Relaxed structures: LaIr2Si2

A uniaxial stress strained LaIr2Si2 along [001]. Positive strain is tensile. Indices refer to the conventional cell of the ordered crystal (P4/nmm). The atoms and the rest of the lattice relaxed, so that the only stress is the imposed one.

LaIr2Si2 (P4/nmm), -1% uniaxial strain along [001], relaxed in PBEsol (Quantum ESPRESSO):
{"group": "P4/nmm", "origin": 2, "cell": {"a": 4.188, "c": 9.82}, "sites": [["Ir", "2a", 0.25, 0.75, 0], ["Ir", "2c", 0.25, 0.25, 0.626], ["La", "2c", 0.25, 0.25, 0.2559], ["Si", "2b", 0.25, 0.75, 0.5], ["Si", "2c", 0.25, 0.25, 0.8716]]}

LaIr2Si2 (P4/nmm), +1% uniaxial strain along [001], relaxed in PBEsol (Quantum ESPRESSO):
{"group": "P4/nmm", "origin": 2, "cell": {"a": 4.161, "c": 10.018}, "sites": [["Ir", "2a", 0.25, 0.75, 0], ["Ir", "2c", 0.25, 0.25, 0.627], ["La", "2c", 0.25, 0.25, 0.2559], ["Si", "2b", 0.25, 0.75, 0.5], ["Si", "2c", 0.25, 0.25, 0.8723]]}

LaIr2Si2 (P4/nmm), +2% uniaxial strain along [001], relaxed in PBEsol (Quantum ESPRESSO):
{"group": "P4/nmm", "origin": 2, "cell": {"a": 4.148, "c": 10.117}, "sites": [["Ir", "2a", 0.25, 0.75, 0], ["Ir", "2c", 0.25, 0.25, 0.6274], ["La", "2c", 0.25, 0.25, 0.2559], ["Si", "2b", 0.25, 0.75, 0.5], ["Si", "2c", 0.25, 0.25, 0.8728]]}

LaIr2Si2 (P4/nmm), +2% uniaxial strain along [001], other dimensions held, relaxed in PBEsol (Quantum ESPRESSO):
{"group": "P4/nmm", "origin": 2, "cell": {"a": 4.174, "c": 10.117}, "sites": [["Ir", "2a", 0.25, 0.75, 0], ["Ir", "2c", 0.25, 0.25, 0.6267], ["La", "2c", 0.25, 0.25, 0.2561], ["Si", "2b", 0.25, 0.75, 0.5], ["Si", "2c", 0.25, 0.25, 0.873]]}
